CsMg2Cd2As3 (P-4m2)

The starting structure is a calculated one from the Open Quantum Materials Database.

The geometry is from HSE06 (VASP, 450 eV cutoff) under symmetry constraints. Values from r2SCAN (VASP) and the machine-learned potential PET-MAD-S 1.6+D3(BJ) follow a separate relaxation.

Computing times, on virtual CPUs of a shared Intel Xeon server
Method | k-points | One run
HSE06 (VASP) | 3×3×2 | not given
r2SCAN (VASP) | 6×6×3 | not given
v2-sregTM (VASP) | 6×6×3 | not given
rSCAN (GPAW) | 6×6×3 | 4.7 min on 2 CPUs
DD-RSH-CAM (VASP) | 3×3×2 | not given
PET-MAD-S 1.6+D3(BJ) | n/a | under 1 s on 1 CPU
One run is the wall time to compute the 8-atom cell from scratch, at fixed geometry with those k-points, plus any analysis of its bands, orbitals and charges, which differs between methods. One run of DD-RSH-CAM (VASP) leaves out the run for its permittivity. Semilocal runs correct the energies, forces and stresses of HSE06 (VASP) for a coarse k-mesh, and a single run's time leaves them out.

The HSE06 k-mesh is coarse, which can put its gap about 0.1 eV off.

Property | Method and value
Band gap (eV) | HSE06 gives 1.45, r2SCAN gives 1.24
Formation energy (eV/atom) | HSE06 gives −0.567, r2SCAN gives −0.607, PET-MAD-S 1.6+D3(BJ) gives −0.616
Volume per atom (Å³) | HSE06 gives 27.65, r2SCAN gives 27.47, PET-MAD-S 1.6+D3(BJ) gives 26.53
Bulk modulus (GPa) | HSE06 gives 28, r2SCAN gives 30, PET-MAD-S 1.6+D3(BJ) gives 32
Harmonic-mean hole mass (m_e) | r2SCAN gives 0.44

In HSE06 the gap is direct; the valence edge is mainly As p; the conduction edge is mainly As s and Cd s. All-electron PBEsol in the program FLEUR disagrees on the band gap, giving 0.69 eV. WC in the program GPAW disagrees on the band gap, giving 0.70 eV.

At 0 K, PBEsol in the program VASP finds no imaginary vibration at the zone centre.

data_CsMg2Cd2As3
_symmetry_space_group_name_H-M 'P-4m2'
_symmetry_Int_Tables_number 115
_cell_length_a 4.499
_cell_length_b 4.499
_cell_length_c 10.928
_cell_angle_alpha 90
_cell_angle_beta 90
_cell_angle_gamma 90
loop_
_atom_site_label
_atom_site_fract_x
_atom_site_fract_y
_atom_site_fract_z
Mg1 0 0.5 0.3419
As1 0 0 0.5
As2 0.5 0.5 0.2119
Cd1 0.5 0 0.3423
Cs1 0 0 0